Relaxed structures: InGa2AlAs4

In InGa2AlAs4, one In atom in 4 was replaced by Mg, Sn or Pb. All runs used one cell of 32 atoms, in which the atoms and the lattice relaxed.

InGa2AlAs4 (P-42m), relaxed in PBEsol (GPAW):
{"group": "P-42m", "cell": {"a": 5.778, "c": 5.794}, "sites": [["Al", "1c", 0, 0, 0.5], ["As", "4n", 0.2405, 0.2405, 0.2417], ["Ga", "2e", 0, 0.5, 0], ["In", "1b", 0.5, 0.5, 0.5]]}

Mg substituting for In in InGa2AlAs4 (P-42m), 1 in 4, relaxed in r2SCAN (VASP):
{"group": "I-42m", "cell": {"a": 11.532, "c": 11.552}, "sites": [["Al", "8i", 0.249, 0.249, 0.9978], ["As", "8i", 0.1277, 0.1277, 0.8728], ["As", "8i", 0.1298, 0.1298, 0.3696], ["As", "16j", 0.1299, 0.3694, 0.1296], ["Ga", "16j", 0.0022, 0.2488, 0.7512], ["In", "2b", 0, 0, 0.5], ["In", "4c", 0, 0.5, 0], ["Mg", "2a", 0, 0, 0]]}

Mg substituting for In in InGa2AlAs4 (P-42m), 1 in 4, relaxed in PBEsol (GPAW):
{"group": "I-42m", "cell": {"a": 11.546, "c": 11.563}, "sites": [["Al", "8i", 0.2493, 0.2493, 0.9977], ["As", "8i", 0.1277, 0.1277, 0.873], ["As", "8i", 0.1293, 0.1293, 0.3699], ["As", "16j", 0.1294, 0.3696, 0.1289], ["Ga", "16j", 0.0023, 0.2491, 0.751], ["In", "2b", 0, 0, 0.5], ["In", "4c", 0, 0.5, 0], ["Mg", "2a", 0, 0, 0]]}

Sn substituting for In in InGa2AlAs4 (P-42m), 1 in 4, relaxed in r2SCAN (VASP):
{"group": "I-42m", "cell": {"a": 11.595, "c": 11.611}, "sites": [["Al", "8i", 0.2495, 0.2495, 0.502], ["As", "8i", 0.1307, 0.1307, 0.3712], ["As", "8i", 0.1307, 0.1307, 0.8694], ["As", "16j", 0.1296, 0.3695, 0.6298], ["Ga", "16j", 0.0021, 0.2508, 0.2509], ["In", "2b", 0, 0, 0.5], ["In", "4c", 0, 0.5, 0], ["Sn", "2a", 0, 0, 0]]}

Sn substituting for In in InGa2AlAs4 (P-42m), 1 in 4, relaxed in PBEsol (GPAW):
{"group": "I-42m", "cell": {"a": 11.604, "c": 11.612}, "sites": [["Al", "8i", 0.2496, 0.2496, 0.5021], ["As", "8i", 0.1303, 0.1303, 0.3718], ["As", "8i", 0.1306, 0.1306, 0.8696], ["As", "16j", 0.1291, 0.3698, 0.6294], ["Ga", "16j", 0.0023, 0.2508, 0.2508], ["In", "2b", 0, 0, 0.5], ["In", "4c", 0, 0.5, 0], ["Sn", "2a", 0, 0, 0]]}

Pb substituting for In in InGa2AlAs4 (P-42m), 1 in 4, relaxed in r2SCAN (VASP):
{"group": "I-42m", "cell": {"a": 11.608, "c": 11.637}, "sites": [["Al", "8i", 0.2485, 0.2485, 0.5003], ["As", "8i", 0.1294, 0.1294, 0.3703], ["As", "8i", 0.1363, 0.1363, 0.8641], ["As", "16j", 0.1293, 0.3699, 0.1288], ["Ga", "16j", 0.0005, 0.2516, 0.2515], ["In", "2b", 0, 0, 0.5], ["In", "4c", 0, 0.5, 0], ["Pb", "2a", 0, 0, 0]]}

Pb substituting for In in InGa2AlAs4 (P-42m), 1 in 4, relaxed in PBEsol (GPAW):
{"group": "I-42m", "cell": {"a": 11.617, "c": 11.646}, "sites": [["Al", "8i", 0.2486, 0.2486, 0.5007], ["As", "8i", 0.1293, 0.1293, 0.371], ["As", "8i", 0.1355, 0.1355, 0.8649], ["As", "16j", 0.1291, 0.3703, 0.1285], ["Ga", "16j", 0.0009, 0.2516, 0.2517], ["In", "2b", 0, 0, 0.5], ["In", "4c", 0, 0.5, 0], ["Pb", "2a", 0, 0, 0]]}
